Trigonal NaFePb2O6 from first principles

This crystal was built from LiFePb2O6 (R3) by replacing Li by Na.

How was it computed?
r2SCAN: meta-GGA DFT, gave the structure
HSE06: hybrid DFT, relaxed for itself
PBEsol: plane-wave DFT, relaxed for itself

Computing times, on virtual CPUs of a shared AMD EPYC server
Method | k-points | One run
r2SCAN | 7×7×7 | 2.4 min on 1 CPU
PBEsol | 7×7×7 | 88 s on 1 CPU
r2SCAN+rVV10 | 7×7×7 | 81 s on 1 CPU
HSE06 | 7×7×7 | 89 s on 12 CPUs
PBEsol+DMFT (w2dynamics) | 8×8×8 | not given
One run is the wall time to compute the 10-atom cell from scratch, at fixed geometry with those k-points, plus any analysis of its bands, orbitals and charges, which differs between methods. DMFT's k-points and times are for primitive cells, which can have fewer atoms, and one run covers its bands and all the iterations of its loop.

Spin-orbit coupling is left out of the properties listed below, though the crystal holds Pb. The density of states is a broadened average over interpolated bands, and can be 20% or more from the value at the Fermi level itself. Bulk NaFePb2O6 was computed with parallel spins. At its relaxed geometry under PBEsol, the lower of two antiparallel starts ends within 15 meV per magnetic atom, so the true order is left open. That test may not hold for r2SCAN, which finds much larger moments.

Where are the atoms?
data_NaFePb2O6
_symmetry_space_group_name_H-M 'R3'
_symmetry_Int_Tables_number 146
_cell_length_a 5.454
_cell_length_b 5.454
_cell_length_c 15.118
_cell_angle_alpha 90
_cell_angle_beta 90
_cell_angle_gamma 120
loop_
_atom_site_label
_atom_site_fract_x
_atom_site_fract_y
_atom_site_fract_z
Na1 0 0 0.0061
O1 0.0589 0.6631 0.2692
O2 0.0989 0.3573 0.1235
Fe1 0 0 0.5231
Pb1 0 0 0.2185
Pb2 0 0 0.7366

What does the calculation predict?
Property | Method and value
Band gap (eV) | r2SCAN gives 0.11, HSE06 gives 0.98, PBEsol gives 0.00
Formation energy (eV/atom) | r2SCAN gives −1.261, HSE06 gives −0.991
Spin moment per atom (μB) | r2SCAN gives 0.30, HSE06 gives 0.30, PBEsol gives 0.15
Volume per atom (Å³) | r2SCAN gives 12.98, HSE06 gives 13.26
Density of states at E_F (states/eV per atom) | PBEsol gives 0.41

The r2SCAN gap is so narrow that the bands may be crossed or inverted. Dynamical mean-field theory (PBEsol+DMFT in w2dynamics; U = 7.2 eV and J = 0.82 eV on Fe d; a static U of 8 eV on O p) describes the paramagnet at 600 K. Such results depend on U and J, and a gap is typically 0.6 eV off. The paramagnet is an insulator, whose states are 9% Fe d just below the gap and 68% just above. It has a gap of about 0.8 eV and unscreened d moments of up to 2.9 μB.

What is known of its stability?
At 0 K, r2SCAN finds no imaginary vibration at the zone centre.